Relaxed structures: AlSb

A uniaxial stress strained AlSb along [001]. Positive strain is tensile. The atoms and the rest of the lattice relaxed, so that the only stress is the imposed one.

AlSb (F-43m), relaxed in PBEsol+SOC (VASP):
{"group": "F-43m", "cell": {"a": 6.169}, "sites": [["Al", "4a", 0, 0, 0], ["Sb", "4c", 0.25, 0.25, 0.25]]}

AlSb (F-43m), -1.5% uniaxial strain along [001], relaxed in PBEsol (Quantum ESPRESSO):
{"group": "I-4m2", "cell": {"a": 4.375, "c": 6.063}, "sites": [["Al", "2a", 0, 0, 0], ["Sb", "2c", 0, 0.5, 0.25]]}

AlSb (F-43m), -1.5% uniaxial strain along [001], relaxed in PBEsol+SOC (VASP):
{"group": "I-4m2", "cell": {"a": 4.385, "c": 6.077}, "sites": [["Al", "2a", 0, 0, 0], ["Sb", "2c", 0, 0.5, 0.25]]}

AlSb (F-43m), -1.5% uniaxial strain along [001], relaxed in SCAN (VASP):
{"group": "I-4m2", "cell": {"a": 4.387, "c": 6.08}, "sites": [["Al", "2a", 0, 0, 0], ["Sb", "2c", 0, 0.5, 0.25]]}

AlSb (F-43m), -1.5% uniaxial strain along [001], relaxed in PBE (CP2K):
{"group": "I-4m2", "cell": {"a": 4.435, "c": 6.149}, "sites": [["Al", "2a", 0, 0, 0], ["Sb", "2c", 0, 0.5, 0.25]]}

AlSb (F-43m), +1.5% uniaxial strain along [001], relaxed in PBEsol (Quantum ESPRESSO):
{"group": "I-4m2", "cell": {"a": 4.331, "c": 6.248}, "sites": [["Al", "2a", 0, 0, 0], ["Sb", "2c", 0, 0.5, 0.25]]}

AlSb (F-43m), +1.5% uniaxial strain along [001], relaxed in PBEsol+SOC (VASP):
{"group": "I-4m2", "cell": {"a": 4.341, "c": 6.262}, "sites": [["Al", "2a", 0, 0, 0], ["Sb", "2c", 0, 0.5, 0.25]]}

AlSb (F-43m), +1.5% uniaxial strain along [001], relaxed in SCAN (VASP):
{"group": "I-4m2", "cell": {"a": 4.344, "c": 6.265}, "sites": [["Al", "2a", 0, 0, 0], ["Sb", "2c", 0, 0.5, 0.25]]}

AlSb (F-43m), +1.5% uniaxial strain along [001], relaxed in PBE (CP2K):
{"group": "I-4m2", "cell": {"a": 4.394, "c": 6.336}, "sites": [["Al", "2a", 0, 0, 0], ["Sb", "2c", 0, 0.5, 0.25]]}

AlSb (F-43m), +3% uniaxial strain along [001], relaxed in PBEsol (Quantum ESPRESSO):
{"group": "I-4m2", "cell": {"a": 4.311, "c": 6.34}, "sites": [["Al", "2a", 0, 0, 0], ["Sb", "2c", 0, 0.5, 0.25]]}

AlSb (F-43m), +3% uniaxial strain along [001], relaxed in PBEsol+SOC (VASP):
{"group": "I-4m2", "cell": {"a": 4.321, "c": 6.354}, "sites": [["Al", "2a", 0, 0, 0], ["Sb", "2c", 0, 0.5, 0.25]]}

AlSb (F-43m), +3% uniaxial strain along [001], relaxed in SCAN (VASP):
{"group": "I-4m2", "cell": {"a": 4.325, "c": 6.358}, "sites": [["Al", "2a", 0, 0, 0], ["Sb", "2c", 0, 0.5, 0.25]]}

AlSb (F-43m), +3% uniaxial strain along [001], relaxed in PBE (CP2K):
{"group": "I-4m2", "cell": {"a": 4.375, "c": 6.43}, "sites": [["Al", "2a", 0, 0, 0], ["Sb", "2c", 0, 0.5, 0.25]]}

AlSb (F-43m), +3% uniaxial strain along [001], other dimensions held, relaxed in PBEsol (Quantum ESPRESSO):
{"group": "I-4m2", "cell": {"a": 4.353, "c": 6.34}, "sites": [["Al", "2a", 0, 0, 0], ["Sb", "2c", 0, 0.5, 0.25]]}

AlSb (F-43m), +3% uniaxial strain along [001], other dimensions held, relaxed in PBEsol+SOC (VASP):
{"group": "I-4m2", "cell": {"a": 4.362, "c": 6.354}, "sites": [["Al", "2a", 0, 0, 0], ["Sb", "2c", 0, 0.5, 0.25]]}

AlSb (F-43m), +3% uniaxial strain along [001], other dimensions held, relaxed in SCAN (VASP):
{"group": "I-4m2", "cell": {"a": 4.365, "c": 6.358}, "sites": [["Al", "2a", 0, 0, 0], ["Sb", "2c", 0, 0.5, 0.25]]}

AlSb (F-43m), +3% uniaxial strain along [001], other dimensions held, relaxed in PBE (CP2K):
{"group": "I-4m2", "cell": {"a": 4.414, "c": 6.43}, "sites": [["Al", "2a", 0, 0, 0], ["Sb", "2c", 0, 0.5, 0.25]]}
